Relaxed structures: Nb2AsP

One point defect at a time was put into Nb2AsP: As-on-P antisite (site 1 of 3); As vacancy (site 2 of 3). The perfect cell has 36 atoms. Its lattice was held, and the atoms relaxed.

Nb2AsP (Cm), relaxed in PBE (VASP):
{"group": "Cm", "cell": {"a": 12.07, "b": 3.413, "c": 10.218, "beta": 106.4}, "sites": [["As", "2a", 0.082, 0, 0.0287], ["As", "2a", 0.3307, 0.5, 0.1128], ["As", "2a", 0.3339, 0.5, 0.7737], ["Nb", "2a", 0.0019, 0.5, 0.175], ["Nb", "2a", 0.0048, 0.5, 0.8267], ["Nb", "2a", 0.2482, 0, 0.5766], ["Nb", "2a", 0.2485, 0, 0.9122], ["Nb", "2a", 0.2496, 0, 0.26], ["Nb", "2a", 0.4998, 0, 0.5003], ["P", "2a", 0.081, 0, 0.3632], ["P", "2a", 0.0845, 0, 0.6907], ["P", "2a", 0.3331, 0.5, 0.4461]]}

A neutral As-on-P antisite (site 1 of 3) in Nb2AsP (Cm), 36-atom cell, relaxed in PBE (VASP):
36
Lattice="6.0348 -5.1198 -0.0041 -6.0348 -5.1198 0.0041 2.8789 0 -9.8042" pbc="T T T"
Nb 5.645 -5.12 -8.993
Nb -0.371 -6.828 -8.942
Nb -0.371 -3.411 -8.942
Nb 2.351 -8.502 -8.135
Nb 2.323 -5.12 -8.106
Nb 2.351 -1.737 -8.135
As 4.243 -6.815 -7.587
As -1.8 -5.12 -7.586
As 4.243 -3.424 -7.587
P 0.976 -6.83 -6.769
As 7.009 -5.12 -6.775
P 0.976 -3.41 -6.769
Nb -1.336 -6.828 -5.652
Nb -1.336 -3.412 -5.652
Nb 4.662 -5.12 -5.632
Nb 1.447 -8.505 -4.87
Nb 1.439 -5.12 -4.902
Nb 1.447 -1.735 -4.87
P 3.297 -6.827 -4.362
P -2.741 -5.12 -4.371
P 3.297 -3.413 -4.362
P 0.06 -6.819 -3.556
P 6.101 -5.12 -3.561
P 0.06 -3.421 -3.556
Nb -2.268 -6.821 -2.545
Nb 3.771 -5.12 -2.543
Nb -2.268 -3.419 -2.545
Nb 0.476 -8.533 -1.715
Nb 0.481 -5.12 -1.719
Nb 0.476 -1.707 -1.715
As 2.364 -6.834 -1.118
As -3.673 -5.12 -1.099
As 2.364 -3.406 -1.118
As -0.909 -6.815 -0.289
As 5.129 -5.12 -0.283
As -0.909 -3.425 -0.289

A neutral As vacancy (site 2 of 3) in Nb2AsP (Cm), 36-atom cell, relaxed in PBE (VASP):
35
Lattice="6.0348 -5.1198 -0.0041 -6.0348 -5.1198 0.0041 2.8789 0 -9.8042" pbc="T T T"
Nb -0.374 -6.821 -8.946
Nb 5.718 -5.12 -8.934
Nb -0.374 -3.418 -8.946
Nb 2.299 -8.54 -8.089
Nb 2.318 -5.12 -8.122
Nb 2.299 -1.7 -8.089
As 4.229 -6.827 -7.604
As -1.828 -5.12 -7.605
As 4.229 -3.412 -7.604
P 0.972 -6.824 -6.776
P 7.006 -5.12 -6.777
P 0.972 -3.416 -6.776
Nb -1.337 -6.827 -5.651
Nb 4.709 -5.12 -5.655
Nb -1.337 -3.412 -5.651
Nb 1.439 -8.531 -4.903
Nb 1.438 -5.12 -4.906
Nb 1.439 -1.709 -4.903
P 3.297 -6.822 -4.369
P -2.738 -5.12 -4.377
P 3.297 -3.418 -4.369
P 0.07 -6.825 -3.547
P 6.097 -5.12 -3.541
P 0.07 -3.415 -3.547
Nb 3.791 -5.12 -2.558
Nb -2.271 -6.823 -2.549
Nb -2.271 -3.417 -2.549
Nb 0.477 -8.532 -1.733
Nb 0.475 -5.12 -1.7
Nb 0.477 -1.708 -1.733
As 2.402 -6.795 -1.099
As -3.7 -5.12 -1.098
As 2.402 -3.445 -1.099
As -0.905 -6.877 -0.281
As -0.905 -3.362 -0.281
